Relaxed structures: LaPO4

In LaPO4, every La atom was replaced by Sc, Y, Lu or Bi. Each began in the structure of LaPO4, and the atoms and the lattice relaxed within its symmetry.

LuPO4 (I41/amd), relaxed in PBE:
{"group": "I4_1/amd", "origin": 2, "cell": {"a": 6.883, "c": 5.997}, "sites": [["Lu", "4b", 0, 0.25, 0.375], ["O", "16h", 0, 0.0742, 0.712], ["P", "4a", 0, 0.25, 0.875]]}

BiPO4 (I41/amd), relaxed in PBE:
{"group": "I4_1/amd", "origin": 2, "cell": {"a": 7.224, "c": 6.231}, "sites": [["Bi", "4b", 0, 0.25, 0.375], ["O", "16h", 0, 0.0807, 0.719], ["P", "4a", 0, 0.25, 0.875]]}

LuPO4 (I41/amd), held on the lattice of LaPO4, relaxed in PBE:
{"group": "I4_1/amd", "origin": 2, "cell": {"a": 7.305, "c": 6.339}, "sites": [["Lu", "4b", 0, 0.25, 0.375], ["O", "16h", 0, 0.0837, 0.7136], ["P", "4a", 0, 0.25, 0.875]]}
